Relaxed structures: SrTiNi2Sb2

One point defect at a time was put into SrTiNi2Sb2: Sr vacancy; Ni-on-Sb antisite (4-fold site). The perfect cell has 24 atoms. Its lattice was held, and the atoms relaxed.

SrTiNi2Sb2 (R3m), relaxed in PBEsol (VASP):
{"group": "R3m", "cell": {"a": 4.256, "c": 23.767}, "sites": [["Ni", "3a", 0, 0, 0.152], ["Ni", "3a", 0, 0, 0.6138], ["Sb", "3a", 0, 0, 0.5078], ["Sb", "3a", 0, 0, 0.9834], ["Sr", "3a", 0, 0, 0.746], ["Ti", "3a", 0, 0, 0.2471]]}

A neutral Sr vacancy in SrTiNi2Sb2 (R3m), 24-atom cell, relaxed in PBEsol (VASP):
{"group": "R3m", "cell": {"a": 8.512, "c": 23.767}, "sites": [["Ni", "3a", 0, 0, 0.3879], ["Ni", "3a", 0, 0, 0.8465], ["Ni", "9b", 0.0008, 0.5004, 0.3864], ["Ni", "9b", 0.0038, 0.5019, 0.8484], ["Sb", "3a", 0, 0, 0.0179], ["Sb", "3a", 0, 0, 0.4936], ["Sb", "9b", 0.0054, 0.5027, 0.0146], ["Sb", "9b", 0.1678, 0.3356, 0.8255], ["Sr", "9b", 0.1679, 0.3358, 0.5891], ["Ti", "3a", 0, 0, 0.751], ["Ti", "9b", 0.1679, 0.3357, 0.0858]]}

A neutral Ni-on-Sb antisite (4-fold site) in SrTiNi2Sb2 (R3m), 24-atom cell, relaxed in PBEsol (VASP):
{"group": "R3m", "cell": {"a": 8.512, "c": 23.767}, "sites": [["Ni", "3a", 0, 0, 0.3905], ["Ni", "3a", 0, 0, 0.4927], ["Ni", "3a", 0, 0, 0.8495], ["Ni", "9b", 0.1668, 0.3336, 0.72], ["Ni", "9b", 0.1772, 0.3544, 0.1781], ["Sb", "3a", 0, 0, 0.0164], ["Sb", "9b", 0.0002, 0.5001, 0.0178], ["Sb", "9b", 0.0012, 0.5006, 0.4924], ["Sr", "3a", 0, 0, 0.2533], ["Sr", "9b", 0.0062, 0.5031, 0.2543], ["Ti", "3a", 0, 0, 0.7538], ["Ti", "9b", 0.1684, 0.3368, 0.0854]]}
